Relaxed structures: RuCo2

Films of RuCo2 with (0001) faces were cut to different thicknesses. Each has the bulk's composition, and bare surfaces. Indices refer to the conventional cell of the ordered crystal (P-3m1). On the cubic axes of the simpler crystal in which Ru and Co aren't told apart, (0001) is of the type {111}. The in-plane lattice was held at the bulk's, and all atoms relaxed.

The (0001) surface of RuCo2 (P-3m1), 6.2 Å film, spin-polarized, relaxed in PBE (GPAW):
3
Lattice="2.5893 0 0 -1.2946 2.2424 0 0 0 17.2529" pbc="T T F"
Co 1.295 0.747 6.571
Ru 0 0 8.626
Co 0 1.495 10.682

The (0001) surface of RuCo2 (P-3m1), 12.5 Å film, spin-polarized, relaxed in PBE (GPAW):
6
Lattice="2.5893 0 0 -1.2946 2.2424 0 0 0 23.4781" pbc="T T F"
Co 1.295 0.747 6.553
Ru 0 0 8.602
Co 0 1.495 10.764
Co 1.295 0.747 12.714
Ru 0 0 14.876
Co 0 1.495 16.925

The (0001) surface of RuCo2 (P-3m1), 18.7 Å film, spin-polarized, relaxed in PBE (GPAW):
9
Lattice="2.5893 0 0 -1.2946 2.2424 0 0 0 29.7032" pbc="T T F"
Co 1.295 0.747 6.558
Ru 0 0 8.606
Co 0 1.495 10.759
Co 1.295 0.747 12.72
Ru 0 0 14.852
Co 0 1.495 16.983
Co 1.295 0.747 18.944
Ru 0 0 21.097
Co 0 1.495 23.145
